Relaxed structures: HfTiGeSi3

Films of HfTiGeSi3 with (100) faces were cut to different thicknesses. Each has the bulk's composition, and bare surfaces. Indices refer to the conventional cell of the ordered crystal (C2). The in-plane lattice was held at the bulk's, and all atoms relaxed.

HfTiGeSi3 (C2), relaxed in PBE (VASP):
{"group": "C2", "cell": {"a": 4.989, "b": 8.555, "c": 5.071, "beta": 119.42}, "sites": [["Ge", "2b", 0, 0.5905, 0.5], ["Hf", "2a", 0, 0.4986, 0], ["Si", "2a", 0, 0.1628, 0], ["Si", "2a", 0, 0.84, 0], ["Si", "2b", 0, 0.9078, 0.5], ["Ti", "2b", 0, 0.2504, 0.5]]}

The (100) surface of HfTiGeSi3 (C2), 4.3 Å film, relaxed in PBE (VASP):
12
Lattice="8.5556 0 0 0 5.0707 0 0 0 15.1727" pbc="T T F"
Ge 8.018 3.612 6.205
Si 2.614 1.344 6.428
Si 6.174 1.664 6.39
Si 4.515 4.954 6.574
Ti 2.09 3.798 6.731
Hf 0.117 1.024 7.096
Hf 4.395 2.662 8.077
Ti 6.368 4.959 8.442
Si 0.237 3.802 8.599
Si 6.892 2.342 8.745
Si 1.896 2.022 8.783
Ge 3.74 0.074 8.967

The (100) surface of HfTiGeSi3 (C2), 6.5 Å film, relaxed in PBE (VASP):
18
Lattice="8.5556 0 0 0 5.0707 0 0 0 17.3455" pbc="T T F"
Si 2.806 1.239 6.443
Ge 7.844 3.785 6.435
Hf 0.092 1.235 6.483
Si 5.896 1.523 6.633
Ti 2.145 3.74 6.623
Si 4.801 4.289 6.648
Si 1.357 2.457 8.673
Hf 4.265 2.457 8.673
Si 7.243 2.457 8.673
Si 0.734 4.993 8.673
Ge 3.354 4.993 8.673
Ti 6.462 4.993 8.673
Si 4.801 0.626 10.697
Ti 2.145 1.174 10.723
Si 5.896 3.392 10.713
Ge 7.844 1.13 10.91
Hf 0.092 3.68 10.863
Si 2.806 3.676 10.902

The (100) surface of HfTiGeSi3 (C2), 8.7 Å film, relaxed in PBE (VASP):
24
Lattice="8.5556 0 0 0 5.0707 0 0 0 19.5182" pbc="T T F"
Hf 0.102 1.214 6.539
Si 2.748 1.251 6.494
Si 5.95 1.51 6.461
Ge 7.974 3.776 6.459
Si 4.627 4.566 6.644
Ti 2.15 3.747 6.701
Hf 4.336 2.488 8.486
Si 7.185 2.495 8.538
Ti 6.43 4.983 8.596
Si 1.378 2.357 8.738
Si 0.766 4.881 8.72
Ge 3.408 5.017 8.844
Ge 7.686 1.126 10.674
Si 5.044 1.262 10.798
Si 5.656 3.786 10.78
Ti 2.152 1.16 10.922
Si 2.908 3.648 10.98
Hf 0.059 3.655 11.032
Ti 6.428 2.397 12.818
Si 0.35 1.578 12.874
Hf 4.38 4.93 12.979
Si 7.026 4.892 13.025
Ge 3.696 2.368 13.06
Si 1.672 4.633 13.058
